Relaxed structures: Cd2Si2PAs3

In Cd2Si2PAs3, a fraction x of the As atoms was replaced by Sb. Every composition used one cell of 8 atoms with 3 of these sites, and the atoms and the lattice relaxed.

Cd2Si2PAs3 (C2), relaxed in HSE06 (our DFT code):
{"group": "C2", "cell": {"a": 12.256, "b": 5.881, "c": 5.842, "beta": 117.88}, "sites": [["As", "2a", 0, 0.3009, 0], ["As", "4c", 0.2496, 0.7609, 0.2894], ["Cd", "4c", 0.1214, 0.0002, 0.863], ["P", "2b", 0, 0.7114, 0.5], ["Si", "4c", 0.1228, 0.5131, 0.3781]]}

Cd2Si2PAs3 (C2), relaxed in SG4 (VASP):
{"group": "C2", "cell": {"a": 12.186, "b": 5.845, "c": 5.801, "beta": 117.82}, "sites": [["As", "2a", 0, 0.2981, 0], ["As", "4c", 0.2493, 0.7618, 0.286], ["Cd", "4c", 0.1205, 0.9998, 0.8603], ["P", "2b", 0, 0.7125, 0.5], ["Si", "4c", 0.1229, 0.5135, 0.3781]]}

Cd2Si2PAs3 (C2), relaxed in r2SCAN+SOC (our DFT code):
{"group": "C2", "cell": {"a": 12.245, "b": 5.878, "c": 5.839, "beta": 117.91}, "sites": [["As", "2a", 0, 0.3003, 0], ["As", "4c", 0.2496, 0.761, 0.2887], ["Cd", "4c", 0.1212, 0.0002, 0.8626], ["P", "2b", 0, 0.7117, 0.5], ["Si", "4c", 0.1229, 0.5131, 0.378]]}

Cd2Si2PAs3 (C2), relaxed in HISS+SOC (our DFT code):
{"group": "C2", "cell": {"a": 12.209, "b": 5.841, "c": 5.804, "beta": 117.82}, "sites": [["As", "2a", 0, 0.3013, 0], ["As", "4c", 0.2498, 0.7604, 0.2898], ["Cd", "4c", 0.1215, 0.0003, 0.864], ["P", "2b", 0, 0.7118, 0.5], ["Si", "4c", 0.1228, 0.5131, 0.3782]]}

Cd2Si2PSbAs2 (C2), relaxed in SG4 (VASP):
{"group": "C2", "cell": {"a": 12.334, "b": 5.923, "c": 5.951, "beta": 117.06}, "sites": [["As", "4c", 0.2496, 0.7654, 0.2868], ["Cd", "4c", 0.1272, 0.9853, 0.8557], ["P", "2b", 0, 0.7191, 0.5], ["Sb", "2a", 0, 0.2913, 0], ["Si", "4c", 0.1272, 0.5246, 0.3939]]}

Cd2Si2PSbAs2 (C2), relaxed in r2SCAN+SOC (our DFT code):
{"group": "C2", "cell": {"a": 12.416, "b": 5.96, "c": 5.992, "beta": 117.14}, "sites": [["As", "4c", 0.2497, 0.7644, 0.2892], ["Cd", "4c", 0.127, 0.9863, 0.8573], ["P", "2b", 0, 0.7178, 0.5], ["Sb", "2a", 0, 0.2935, 0], ["Si", "4c", 0.1274, 0.524, 0.3939]]}

Cd2Si2PSbAs2 (C2), relaxed in HISS+SOC (our DFT code):
{"group": "C2", "cell": {"a": 12.377, "b": 5.921, "c": 5.951, "beta": 117.06}, "sites": [["As", "4c", 0.2499, 0.7638, 0.2901], ["Cd", "4c", 0.1269, 0.9867, 0.8583], ["P", "2b", 0, 0.7175, 0.5], ["Sb", "2a", 0, 0.295, 0], ["Si", "4c", 0.1273, 0.5236, 0.3938]]}

Cd2Si2PSbAs2 (C2), relaxed in LDA (CP2K):
{"group": "C2", "cell": {"a": 12.351, "b": 5.873, "c": 5.891, "beta": 116.89}, "sites": [["As", "4c", 0.2498, 0.7638, 0.285], ["Cd", "4c", 0.1273, 0.9869, 0.8581], ["P", "2b", 0, 0.7209, 0.5], ["Sb", "2a", 0, 0.2904, 0], ["Si", "4c", 0.127, 0.524, 0.3936]]}

Cd2Si2PSb2As (C2), relaxed in PBEsol (our DFT code):
{"group": "C2", "cell": {"a": 12.786, "b": 6.105, "c": 5.938, "beta": 117.1}, "sites": [["As", "2a", 0, 0.2991, 0], ["Cd", "4c", 0.1087, 0.9995, 0.8477], ["P", "2b", 0, 0.7119, 0.5], ["Sb", "4c", 0.2495, 0.7616, 0.2732], ["Si", "4c", 0.1139, 0.5137, 0.3695]]}

Cd2Si2PSb2As (C2), relaxed in r2SCAN (our DFT code):
{"group": "C2", "cell": {"a": 12.811, "b": 6.163, "c": 5.989, "beta": 117.32}, "sites": [["As", "2a", 0, 0.3028, 0], ["Cd", "4c", 0.1098, 0.9997, 0.8502], ["P", "2b", 0, 0.7094, 0.5], ["Sb", "4c", 0.2497, 0.7609, 0.2769], ["Si", "4c", 0.1133, 0.5137, 0.3691]]}

Cd2Si2PSb2As (C2), relaxed in SG4 (VASP):
{"group": "C2", "cell": {"a": 12.726, "b": 6.117, "c": 5.933, "beta": 117.2}, "sites": [["As", "2a", 0, 0.3007, 0], ["Cd", "4c", 0.1078, 0.9994, 0.8466], ["P", "2b", 0, 0.7101, 0.5], ["Sb", "4c", 0.2495, 0.7617, 0.2732], ["Si", "4c", 0.1138, 0.5139, 0.3696]]}

Cd2Si2PSb2As (C2), relaxed in r2SCAN+SOC (our DFT code):
{"group": "C2", "cell": {"a": 12.813, "b": 6.159, "c": 5.987, "beta": 117.31}, "sites": [["As", "2a", 0, 0.3026, 0], ["Cd", "4c", 0.1098, 0.9997, 0.8504], ["P", "2b", 0, 0.7097, 0.5], ["Sb", "4c", 0.2498, 0.7608, 0.2769], ["Si", "4c", 0.1133, 0.5137, 0.3692]]}

Cd2Si2PSb2As (C2), relaxed in HISS+SOC (our DFT code):
{"group": "C2", "cell": {"a": 12.76, "b": 6.115, "c": 5.953, "beta": 117.28}, "sites": [["As", "2a", 0, 0.3033, 0], ["Cd", "4c", 0.1111, 0.9997, 0.8526], ["P", "2b", 0, 0.7101, 0.5], ["Sb", "4c", 0.2499, 0.7603, 0.2791], ["Si", "4c", 0.1133, 0.5137, 0.3693]]}

Cd2Si2PSb3 (C2), relaxed in SG4 (VASP):
{"group": "C2", "cell": {"a": 12.891, "b": 6.187, "c": 6.08, "beta": 116.5}, "sites": [["Cd", "4c", 0.1147, 0.9845, 0.844], ["P", "2b", 0, 0.7185, 0.5], ["Sb", "2a", 0, 0.2947, 0], ["Sb", "4c", 0.2495, 0.2634, 0.7254], ["Si", "4c", 0.1181, 0.5259, 0.387]]}

Cd2Si2PSb3 (C2), relaxed in r2SCAN+SOC (our DFT code):
{"group": "C2", "cell": {"a": 13.001, "b": 6.232, "c": 6.134, "beta": 116.63}, "sites": [["Cd", "4c", 0.1158, 0.9856, 0.8459], ["P", "2b", 0, 0.7174, 0.5], ["Sb", "2a", 0, 0.2959, 0], ["Sb", "4c", 0.2497, 0.2629, 0.7228], ["Si", "4c", 0.1178, 0.5253, 0.3866]]}

Cd2Si2PSb3 (C2), relaxed in HISS+SOC (our DFT code):
{"group": "C2", "cell": {"a": 12.938, "b": 6.187, "c": 6.095, "beta": 116.59}, "sites": [["Cd", "4c", 0.1165, 0.9859, 0.8476], ["P", "2b", 0, 0.7173, 0.5], ["Sb", "2a", 0, 0.297, 0], ["Sb", "4c", 0.2497, 0.2625, 0.721], ["Si", "4c", 0.1178, 0.5248, 0.3864]]}
